Sm2Fe15In2 (R-3m)

The starting structure is that of Sm2Fe15Al2 (R-3m), with Al replaced by In.

Method
VASP relaxed the atoms and the lattice in PBE, with PBE PAW potentials (Fe_pv, In_d, Sm_3), a 520 eV cutoff, Gaussian smearing of 0.1 eV and 4×4×4 k-points along the computed cell's own vectors. The spins are collinear and spin–orbit coupling is left out, so no moment has an orbital part. An atom's moment is the part within a sphere round it, so the atoms' moments needn't add up to the cell's. In a test, such moments on V to Ni lay typically 0.2 to 0.4 μB from measured ordered moments.

Computing times, on virtual CPUs of a shared server
Method | k-points | Work | Runs | Total CPU time
PBE (VASP) | 4×4×4 | 1 cell of 19 atoms, relaxed | 2 | 53 min
A total includes any relaxation, mostly from another method's geometry, and further runs for band edges, spin states, other properties or references, whose cells and meshes can differ.

The 4f electrons of Sm are frozen in the core, as in Sm³⁺, so no computed moment includes theirs. By Hund's rules the free ion has 0.71 μB, from spin and orbit together, and a crystal's field can lower that. The PBE formation energy is against the pure elements, each relaxed by the same method, and has no fitted corrections. In a test on known compounds, such values lay typically 0.05 eV per atom from measured enthalpies, and over 0.18 in one case of ten.

Structure
The crystal is trigonal (R-3m). Its 19-atom cell in JSON:
{"lattice_angstrom": [[4.3631, 2.5191, 4.186], [-4.3631, 2.5191, 4.186], [0.0, -5.0381, 4.186]], "species": ["Fe", "Fe", "Fe", "Fe", "Fe", "Fe", "Fe", "Fe", "Fe", "Fe", "Fe", "Fe", "Fe", "Fe", "Fe", "In", "In", "Sm", "Sm"], "fractional": [[0.0, 0.5, 0.0], [0.0, 0.0, 0.5], [0.5, 0.0, 0.0], [0.3105, 0.0, 0.6895], [0.6895, 0.3105, 0.0], [0.0, 0.6895, 0.3105], [0.3105, 0.6895, 0.0], [0.0, 0.3105, 0.6895], [0.6895, 0.0, 0.3105], [0.3433, 0.8367, 0.3433], [0.3433, 0.3433, 0.8367], [0.8367, 0.3433, 0.3433], [0.6567, 0.1633, 0.6567], [0.6567, 0.6567, 0.1633], [0.1633, 0.6567, 0.6567], [0.8924, 0.8924, 0.8924], [0.1076, 0.1076, 0.1076], [0.6469, 0.6469, 0.6469], [0.3531, 0.3531, 0.3531]]}

Spin moments in μB, without the 4f electrons of Sm, in the same order of atoms:
PBE: 2.14 2.14 2.14 2.46 2.46 2.46 2.46 2.46 2.46 2.29 2.29 2.29 2.29 2.29 2.29 −0.12 −0.12 −0.30 −0.30

Results
Net spin moment of the 19-atom cell, without the 4f electrons of Sm: PBE gives 33.02 μB
Formation energy: PBE gives 0.073 eV/atom
Volume: PBE gives 14.53 Å³ per atom

In PBE the state given has parallel spins, and no gap or one of under 0.1 eV. Its spins started with sizes of 3 μB on Fe. The crystal was relaxed from a start with parallel spins. No other order was tried, so the true one is left open. The relaxation kept the symmetry of the atoms and their starting spins. Any distortions of under 0.02 Å were then averaged out.

As the formation energy is positive, the crystal is unstable against its elements in this method.